Relaxed structures: InMoO4F

Hydrostatic pressure was applied to InMoO4F. The atoms and the lattice relaxed at each pressure.

InMoO4F (C2/m), relaxed in vdW-DF3-opt2 (Quantum ESPRESSO):
{"group": "C2/m", "cell": {"a": 9.023, "b": 7.145, "c": 8.126, "beta": 116.4}, "sites": [["F", "4i", 0.0817, 0, 0.8991], ["In", "4i", 0.1804, 0, 0.1895], ["Mo", "4i", 0.1435, 0.5, 0.293], ["O", "4i", 0.0613, 0.5, 0.7315], ["O", "4i", 0.2168, 0, 0.4694], ["O", "8j", 0.1749, 0.2986, 0.1857]]}

InMoO4F (C2/m), at 1.5 GPa, relaxed in r2SCAN (our DFT code):
{"group": "C2/m", "cell": {"a": 8.925, "b": 7.085, "c": 7.528, "beta": 113.13}, "sites": [["F", "4i", 0.0649, 0, 0.8728], ["In", "4i", 0.1864, 0, 0.1744], ["Mo", "4i", 0.145, 0.5, 0.2806], ["O", "4i", 0.0588, 0.5, 0.7424], ["O", "4i", 0.2249, 0, 0.4731], ["O", "8j", 0.1782, 0.2978, 0.1651]]}

InMoO4F (C2/m), at 1.5 GPa, relaxed in PBEsol (our DFT code):
{"group": "C2/m", "cell": {"a": 8.957, "b": 7.085, "c": 7.89, "beta": 115.56}, "sites": [["F", "4i", 0.076, 0, 0.8901], ["In", "4i", 0.1821, 0, 0.1848], ["Mo", "4i", 0.1432, 0.5, 0.2884], ["O", "4i", 0.0617, 0.5, 0.7372], ["O", "4i", 0.2204, 0, 0.4703], ["O", "8j", 0.1761, 0.298, 0.1793]]}

InMoO4F (C2/m), at 1.5 GPa, relaxed in vdW-DF3-opt2 (Quantum ESPRESSO):
{"group": "C2/m", "cell": {"a": 8.859, "b": 7.105, "c": 7.394, "beta": 111.74}, "sites": [["F", "4i", 0.0648, 0, 0.8654], ["In", "4i", 0.1875, 0, 0.1718], ["Mo", "4i", 0.1478, 0.5, 0.2788], ["O", "4i", 0.0551, 0.5, 0.7331], ["O", "4i", 0.2184, 0, 0.4748], ["O", "8j", 0.177, 0.2977, 0.1558]]}

InMoO4F (C2/m), at 1.5 GPa, relaxed in LDA (SIESTA):
{"group": "C2/m", "cell": {"a": 8.674, "b": 7.028, "c": 7.055, "beta": 109.67}, "sites": [["F", "4i", 0.0602, 0, 0.8524], ["In", "4i", 0.1902, 0, 0.1623], ["Mo", "4i", 0.1507, 0.5, 0.2751], ["O", "4i", 0.053, 0.5, 0.7279], ["O", "4i", 0.2156, 0, 0.474], ["O", "8j", 0.1769, 0.297, 0.1414]]}

InMoO4F (C2/m), at 3 GPa, relaxed in r2SCAN (our DFT code):
{"group": "C2/m", "cell": {"a": 8.761, "b": 7.051, "c": 7.204, "beta": 110.73}, "sites": [["F", "4i", 0.061, 0, 0.8595], ["In", "4i", 0.189, 0, 0.1665], ["Mo", "4i", 0.1488, 0.5, 0.2772], ["O", "4i", 0.0542, 0.5, 0.7325], ["O", "4i", 0.2184, 0, 0.4745], ["O", "8j", 0.1776, 0.2974, 0.1507]]}

InMoO4F (C2/m), at 3 GPa, relaxed in PBEsol (our DFT code):
{"group": "C2/m", "cell": {"a": 8.773, "b": 7.053, "c": 7.235, "beta": 111.08}, "sites": [["F", "4i", 0.062, 0, 0.8602], ["In", "4i", 0.1885, 0, 0.1678], ["Mo", "4i", 0.1484, 0.5, 0.2773], ["O", "4i", 0.0548, 0.5, 0.7333], ["O", "4i", 0.2188, 0, 0.4743], ["O", "8j", 0.1778, 0.2971, 0.1521]]}

InMoO4F (C2/m), at 3 GPa, relaxed in vdW-DF3-opt2 (Quantum ESPRESSO):
{"group": "C2/m", "cell": {"a": 8.703, "b": 7.071, "c": 7.173, "beta": 110.0}, "sites": [["F", "4i", 0.0637, 0, 0.8566], ["In", "4i", 0.1892, 0, 0.1673], ["Mo", "4i", 0.1511, 0.5, 0.2771], ["O", "4i", 0.0518, 0.5, 0.7237], ["O", "4i", 0.2119, 0, 0.4761], ["O", "8j", 0.1754, 0.297, 0.1456]]}

InMoO4F (C2/m), at 3 GPa, relaxed in LDA (SIESTA):
{"group": "C2/m", "cell": {"a": 8.508, "b": 7.004, "c": 6.947, "beta": 108.59}, "sites": [["F", "4i", 0.0634, 0, 0.8491], ["In", "4i", 0.1908, 0, 0.1626], ["Mo", "4i", 0.1541, 0.5, 0.2752], ["O", "4i", 0.0504, 0.5, 0.717], ["O", "4i", 0.2069, 0, 0.4754], ["O", "8j", 0.1736, 0.2961, 0.1351]]}

InMoO4F (C2/m), at 6 GPa, relaxed in r2SCAN (our DFT code):
{"group": "C2/m", "cell": {"a": 8.52, "b": 6.997, "c": 6.965, "beta": 108.58}, "sites": [["F", "4i", 0.0626, 0, 0.8507], ["In", "4i", 0.1906, 0, 0.1628], ["Mo", "4i", 0.1536, 0.5, 0.2768], ["O", "4i", 0.0505, 0.5, 0.7174], ["O", "4i", 0.2072, 0, 0.4761], ["O", "8j", 0.1739, 0.2964, 0.1389]]}

InMoO4F (C2/m), at 6 GPa, relaxed in PBEsol (our DFT code):
{"group": "C2/m", "cell": {"a": 8.49, "b": 7.002, "c": 6.95, "beta": 108.64}, "sites": [["F", "4i", 0.0643, 0, 0.8496], ["In", "4i", 0.1903, 0, 0.1641], ["Mo", "4i", 0.154, 0.5, 0.2756], ["O", "4i", 0.0501, 0.5, 0.7161], ["O", "4i", 0.206, 0, 0.4766], ["O", "8j", 0.1731, 0.2957, 0.1375]]}

InMoO4F (C2/m), at 6 GPa, relaxed in LDA (SIESTA):
{"group": "C2/m", "cell": {"a": 8.132, "b": 6.978, "c": 6.834, "beta": 106.76}, "sites": [["F", "4i", 0.0756, 0, 0.8477], ["In", "4i", 0.1918, 0, 0.1703], ["Mo", "4i", 0.1645, 0.5, 0.273], ["O", "4i", 0.044, 0.5, 0.7006], ["O", "4i", 0.1896, 0, 0.4801], ["O", "8j", 0.1656, 0.2918, 0.1267]]}
